Relaxed structures: BiSbSeTe2

The amount of Sn in strained BiSbSeTe2 was varied, by putting it in place of one Sb atom in cells of 35 and 20 atoms. In each cell the atoms and the lattice normal to the strained plane relaxed.

Sn substituting for Sb in BiSbSeTe2 (R3m), under +2.4% of biaxial strain in the (0001) plane, 14.3% Sn, spin-polarized, relaxed in PBE+D3(BJ) (VASP):
{"group": "R3", "cell": {"a": 11.497, "c": 28.695}, "sites": [["Bi", "3a", 0, 0, 0.7485], ["Bi", "9b", 0.0478, 0.2379, 0.4153], ["Bi", "9b", 0.1425, 0.7136, 0.7489], ["Sb", "9b", 0.0455, 0.2377, 0.2046], ["Sb", "9b", 0.1444, 0.7162, 0.5378], ["Se", "3a", 0, 0, 0.1446], ["Se", "9b", 0.0475, 0.238, 0.8111], ["Se", "9b", 0.1452, 0.7134, 0.1446], ["Sn", "3a", 0, 0, 0.5376], ["Te", "3a", 0, 0, 0.3536], ["Te", "3a", 0, 0, 0.9293], ["Te", "9b", 0.0473, 0.2378, 0.0205], ["Te", "9b", 0.0482, 0.2421, 0.5962], ["Te", "9b", 0.1418, 0.7133, 0.9292], ["Te", "9b", 0.1424, 0.7139, 0.3538]]}

Sn substituting for Sb in BiSbSeTe2 (R3m), under +2.4% of biaxial strain in the (0001) plane, 25% Sn, relaxed in PBE+D3(BJ) (VASP):
{"group": "R3m", "cell": {"a": 8.691, "c": 28.63}, "sites": [["Bi", "3a", 0, 0, 0.8941], ["Bi", "9b", 0.0007, 0.5003, 0.8943], ["Sb", "9b", 0.0025, 0.5012, 0.1043], ["Se", "3a", 0, 0, 0.4982], ["Se", "9b", 0.1668, 0.3337, 0.832], ["Sn", "3a", 0, 0, 0.1061], ["Te", "3a", 0, 0, 0.2896], ["Te", "3a", 0, 0, 0.7131], ["Te", "9b", 0.0006, 0.5003, 0.2893], ["Te", "9b", 0.1683, 0.3367, 0.0464]]}
